Relaxed structures: TaAsTe

In TaAsTe, every Te atom was replaced by S or Se. Each began in the structure of TaAsTe, and the atoms and the lattice relaxed within its symmetry.

TaAsTe (Immm), relaxed in PBEsol:
{"group": "Immm", "cell": {"a": 3.57, "b": 5.338, "c": 12.893}, "sites": [["As", "4g", 0, 0.247, 0], ["Ta", "4i", 0, 0, 0.3865], ["Te", "4j", 0, 0.5, 0.291]]}

TaAsTe (Immm), relaxed in HSE06:
{"group": "Immm", "cell": {"a": 3.642, "b": 5.302, "c": 12.9}, "sites": [["As", "4g", 0, 0.2466, 0], ["Ta", "4i", 0, 0, 0.3876], ["Te", "4j", 0, 0.5, 0.2893]]}

TaAsS (Immm), relaxed in PBEsol:
{"group": "Immm", "cell": {"a": 3.469, "b": 4.996, "c": 11.775}, "sites": [["As", "4g", 0, 0.245, 0], ["S", "4j", 0, 0.5, 0.2897], ["Ta", "4i", 0, 0, 0.3675]]}

TaAsS (Immm), relaxed in HSE06:
{"group": "Immm", "cell": {"a": 3.56, "b": 4.975, "c": 11.74}, "sites": [["As", "4g", 0, 0.2407, 0], ["S", "4j", 0, 0.5, 0.2859], ["Ta", "4i", 0, 0, 0.3736]]}

TaAsSe (Immm), relaxed in PBEsol:
{"group": "Immm", "cell": {"a": 3.532, "b": 5.122, "c": 12.202}, "sites": [["As", "4g", 0, 0.2442, 0], ["Se", "4j", 0, 0.5, 0.2884], ["Ta", "4i", 0, 0, 0.378]]}

TaAsSe (Immm), relaxed in HSE06:
{"group": "Immm", "cell": {"a": 3.598, "b": 5.096, "c": 12.187}, "sites": [["As", "4g", 0, 0.2427, 0], ["Se", "4j", 0, 0.5, 0.2869], ["Ta", "4i", 0, 0, 0.3796]]}

TaAsSe (Immm), held on the lattice of TaAsTe, relaxed in r2SCAN:
{"group": "Immm", "cell": {"a": 3.66, "b": 5.39, "c": 12.903}, "sites": [["As", "4g", 0, 0.255, 0], ["Se", "4j", 0, 0.5, 0.2819], ["Ta", "4i", 0, 0, 0.3799]]}

TaAsSe (Immm), held on the lattice of TaAsTe, relaxed in PBEsol:
{"group": "Immm", "cell": {"a": 3.57, "b": 5.338, "c": 12.894}, "sites": [["As", "4g", 0, 0.2515, 0], ["Se", "4j", 0, 0.5, 0.2834], ["Ta", "4i", 0, 0, 0.3792]]}

TaAsSe (Immm), held on the lattice of TaAsTe, relaxed in HSE06:
{"group": "Immm", "cell": {"a": 3.641, "b": 5.301, "c": 12.904}, "sites": [["As", "4g", 0, 0.2496, 0], ["Se", "4j", 0, 0.5, 0.2822], ["Ta", "4i", 0, 0, 0.3807]]}
